Crystal record: MgTaCu2 (Fm-3m)

MgTaCu2 was built from MgTaRu2 (Fm-3m) by replacing Ru by Cu.

Method
We optimised the atoms and lattice with plane-wave r2SCAN in VASP, keeping the symmetry. For comparison we relaxed it with the machine-learned potential PET-OMAD-S.

Computing times, on virtual CPUs of a shared Intel Xeon server
Method | k-points | One run
r2SCAN (VASP) | 11×11×11 | 2.8 min on 1 CPU
r2SCAN+rVV10 (VASP) | 11×11×11 | 4 min on 1 CPU
HSE06 (VASP) | 10×10×10 | 7.7 min on 16 CPUs
PET-OMAD-S | n/a | under 1 s on 1 CPU
One run is the wall time to compute the 4-atom cell from scratch, at fixed geometry with those k-points, plus any analysis of its bands, orbitals and charges, which differs between methods. HSE06 (VASP) takes its exact exchange from every second k-point along each axis.

The thermal expansion is from quasi-harmonic theory to first order, for the perfect crystal. Against 74 measured crystals, r2SCAN's mean coefficient was typically 10% off, and one time in ten 30% or more. PBEsol's was no worse, at 9% and 21%. The phonons were computed in supercells, with k-meshes of their own and a smearing of 0.3 eV. The learned potential's expansion is only a rough guide: typically 10% off PBEsol's, and at times a third or more. A metal's electrons add a small part, which the learned potential leaves out. The heat capacity is that of harmonic phonons and any free electrons at the static lattice, with the work of expansion. Against 65 measured crystals, the heat capacity in r2SCAN or PBEsol was typically 1.5% off, and one time in ten 5% or more.

Structure
data_MgTaCu2
_symmetry_space_group_name_H-M 'Fm-3m'
_symmetry_Int_Tables_number 225
_cell_length_a 6.162
_cell_length_b 6.162
_cell_length_c 6.162
_cell_angle_alpha 90
_cell_angle_beta 90
_cell_angle_gamma 90
loop_
_atom_site_label
_atom_site_fract_x
_atom_site_fract_y
_atom_site_fract_z
Mg1 0 0 0
Cu1 0.25 0.25 0.25
Ta1 0 0 0.5

Stability
At 0 K, r2SCAN finds no imaginary vibration at the zone centre. In r2SCAN it is unstable against its elements.

Properties
Property | Method and value
Formation energy (eV/atom) | r2SCAN gives 0.128, PET-OMAD-S gives 0.100
Volume per atom (Å³) | r2SCAN gives 14.63, PET-OMAD-S gives 14.42
Mean linear thermal expansion coefficient at 300 K (10⁻⁶/K) | r2SCAN gives 10.52, PET-OMAD-S gives 11.84
Heat capacity at constant pressure at 300 K (J/(K·mol of atoms)) | r2SCAN gives 24.0, PET-OMAD-S gives 23.8

It has no band gap in r2SCAN. It has none in HSE06 either.